Relaxed structures: Co8Au

Films of Co8Au with (001) faces were cut to different thicknesses. Each has the bulk's composition, and bare surfaces. The in-plane lattice was held at the bulk's, and all atoms relaxed.

Co8Au (I4/mmm), spin-polarized, relaxed in r2SCAN:
{"group": "I4/mmm", "cell": {"a": 7.637, "c": 3.573}, "sites": [["Au", "2a", 0, 0, 0], ["Co", "8h", 0.1772, 0.1772, 0.5], ["Co", "8i", 0, 0.3416, 0]]}

The (001) surface of Co8Au (I4/mmm), 3.5 Å film, spin-polarized, relaxed in PBEsol:
18
Lattice="7.536 0 0 0 7.536 0 0 0 14.7722" pbc="T T F"
Au 3.768 3.768 6.118
Co 3.768 1.214 6.609
Co 1.214 3.768 6.609
Co 6.322 3.768 6.609
Co 3.768 6.322 6.609
Co 1.237 1.237 6.673
Co 6.299 1.237 6.673
Co 1.237 6.299 6.673
Co 6.299 6.299 6.673
Co 2.531 2.531 8.099
Co 5.005 2.531 8.099
Co 2.531 5.005 8.099
Co 5.005 5.005 8.099
Co 2.554 0 8.164
Co 4.982 0 8.164
Co 0 2.554 8.164
Co 0 4.982 8.164
Au 0 0 8.654

The (001) surface of Co8Au (I4/mmm), 3.5 Å film, spin-polarized, relaxed in r2SCAN:
18
Lattice="7.6326 0 0 0 7.6326 0 0 0 14.7722" pbc="T T F"
Au 3.816 3.816 6.22
Co 3.816 1.225 6.573
Co 1.267 1.267 6.592
Co 6.365 1.267 6.592
Co 1.225 3.816 6.573
Co 6.408 3.816 6.573
Co 1.267 6.365 6.592
Co 3.816 6.408 6.573
Co 6.365 6.365 6.592
Co 2.592 0 8.199
Co 5.041 0 8.199
Co 2.549 2.549 8.18
Co 5.084 2.549 8.18
Co 0 2.592 8.199
Co 0 5.041 8.199
Co 2.549 5.084 8.18
Co 5.084 5.084 8.18
Au 0 0 8.552

The (001) surface of Co8Au (I4/mmm), 5.3 Å film, spin-polarized, relaxed in PBEsol:
27
Lattice="7.536 0 0 0 7.536 0 0 0 16.5444" pbc="T T F"
Au 3.768 3.768 6.301
Co 3.768 1.168 6.605
Co 1.382 1.382 6.553
Co 6.154 1.382 6.553
Co 1.168 3.768 6.605
Co 6.368 3.768 6.605
Co 1.382 6.154 6.553
Co 6.154 6.154 6.553
Co 3.768 6.368 6.605
Au 0 0 8.272
Co 2.55 0 8.272
Co 4.986 0 8.272
Co 0 2.55 8.272
Co 2.491 2.491 8.272
Co 5.045 2.491 8.272
Co 0 4.986 8.272
Co 2.491 5.045 8.272
Co 5.045 5.045 8.272
Co 3.768 1.168 9.94
Co 1.168 3.768 9.94
Co 6.368 3.768 9.94
Co 3.768 6.368 9.94
Co 1.382 1.382 9.991
Co 6.154 1.382 9.991
Co 1.382 6.154 9.991
Co 6.154 6.154 9.991
Au 3.768 3.768 10.243

The (001) surface of Co8Au (I4/mmm), 5.3 Å film, spin-polarized, relaxed in r2SCAN:
27
Lattice="7.6326 0 0 0 7.6326 0 0 0 16.5444" pbc="T T F"
Au 3.816 3.816 6.28
Co 1.329 1.329 6.542
Co 6.303 1.329 6.542
Co 1.329 6.303 6.542
Co 6.303 6.303 6.542
Co 3.816 1.228 6.581
Co 1.228 3.816 6.581
Co 6.405 3.816 6.581
Co 3.816 6.405 6.581
Au 0 0 8.272
Co 2.588 0 8.272
Co 5.044 0 8.272
Co 0 2.588 8.272
Co 2.557 2.557 8.272
Co 5.076 2.557 8.272
Co 0 5.044 8.272
Co 2.557 5.076 8.272
Co 5.076 5.076 8.272
Co 3.816 1.228 9.963
Co 1.329 1.329 10.002
Co 6.303 1.329 10.002
Co 1.228 3.816 9.963
Co 6.405 3.816 9.963
Co 1.329 6.303 10.002
Co 6.303 6.303 10.002
Co 3.816 6.405 9.963
Au 3.816 3.816 10.264

The (001) surface of Co8Au (I4/mmm), 7.1 Å film, spin-polarized, relaxed in PBEsol:
36
Lattice="7.536 0 0 0 7.536 0 0 0 18.3165" pbc="T T F"
Au 3.768 3.768 6.337
Co 1.396 1.396 6.544
Co 6.14 1.396 6.544
Co 1.396 6.14 6.544
Co 6.14 6.14 6.544
Co 3.768 1.168 6.642
Co 1.168 3.768 6.642
Co 6.368 3.768 6.642
Co 3.768 6.368 6.642
Au 0 0 8.149
Co 2.554 0 8.278
Co 4.982 0 8.278
Co 2.478 2.478 8.268
Co 5.058 2.478 8.268
Co 0 2.554 8.278
Co 0 4.982 8.278
Co 2.478 5.058 8.268
Co 5.058 5.058 8.268
Co 3.768 1.214 10.038
Co 1.29 1.29 10.048
Co 6.246 1.29 10.048
Co 1.214 3.768 10.038
Co 6.322 3.768 10.038
Co 1.29 6.246 10.048
Co 6.246 6.246 10.048
Co 3.768 6.322 10.038
Au 3.768 3.768 10.167
Co 2.6 0 11.674
Co 4.936 0 11.674
Co 0 2.6 11.674
Co 0 4.936 11.674
Co 2.372 2.372 11.772
Co 5.164 2.372 11.772
Co 2.372 5.164 11.772
Co 5.164 5.164 11.772
Au 0 0 11.98

The (001) surface of Co8Au (I4/mmm), 7.1 Å film, spin-polarized, relaxed in r2SCAN:
36
Lattice="7.6326 0 0 0 7.6326 0 0 0 18.3165" pbc="T T F"
Au 3.816 3.816 6.293
Co 1.315 1.315 6.519
Co 6.318 1.315 6.519
Co 1.315 6.318 6.519
Co 6.318 6.318 6.519
Co 3.816 1.222 6.572
Co 1.222 3.816 6.572
Co 6.41 3.816 6.572
Co 3.816 6.41 6.572
Co 2.498 2.498 8.231
Co 5.134 2.498 8.231
Co 2.498 5.134 8.231
Co 5.134 5.134 8.231
Au 0 0 8.278
Co 2.6 0 8.262
Co 5.033 0 8.262
Co 0 2.6 8.262
Co 0 5.033 8.262
Au 3.816 3.816 10.039
Co 3.816 1.217 10.055
Co 1.318 1.318 10.085
Co 6.315 1.318 10.085
Co 1.217 3.816 10.055
Co 6.416 3.816 10.055
Co 1.318 6.315 10.085
Co 6.315 6.315 10.085
Co 3.816 6.416 10.055
Co 2.594 0 11.745
Co 5.039 0 11.745
Co 0 2.594 11.745
Co 0 5.039 11.745
Co 2.502 2.502 11.797
Co 5.131 2.502 11.797
Co 2.502 5.131 11.797
Co 5.131 5.131 11.797
Au 0 0 12.023
